Crystal record: TaWMo2S8 (P-6m2)

The starting structure is that of MoS2 (P6_3/mmc), with 1/4 of the Mo replaced by Ta and 1/4 of the Mo replaced by W in one ordered arrangement.

How was it computed?
PBE+D3(BJ): plane-wave DFT (GPAW), gave the structure

Computing times, on virtual CPUs of a shared server
Method | k-points | One run
PBE+D3(BJ) (GPAW) | 11×11×1 | 2.7 min on 2 CPUs
r2SCAN (Quantum ESPRESSO) | 11×11×1 | not given
One run is the wall time to compute the 12-atom cell from scratch, at fixed geometry with those k-points, plus any analysis of its bands, orbitals and charges, which differs between methods.

The density of states is a broadened average over interpolated bands, and can be 20% or more from the value at the Fermi level itself. The orbitals' densities at the program's own Fermi level add up to more than the PBE+D3(BJ) density of states. Two such values in three are over 10% too low, and some by half. The formation energy's elemental references include the S8 molecule.

Where are the atoms?
The crystal is hexagonal (P-6m2). Its primitive cell in extended XYZ format, in Å:
12
Lattice="3.1893 0 0 -1.5947 2.762 0 0 0 24.0573" pbc="T T T"
S 0 1.841 22.495
S 0 0 19.601
S 0 1.841 1.562
S 0 0 16.499
S 0 1.841 10.422
S 0 0 7.558
S 0 1.841 13.636
S 0 0 4.456
Mo 0 1.841 18.051
Mo 0 1.841 6.006
Ta 0 0 12.029
W 0 0 0

What does the calculation predict?
Property | PBE+D3(BJ)
Formation energy (eV/atom) | −1.034
Volume per atom (Å³) | 17.66
Density of states within 0.4 eV of E_F (states/eV per atom) | 0.17

It has no band gap in PBE+D3(BJ), and the states at the Fermi level are mainly Ta d and S p.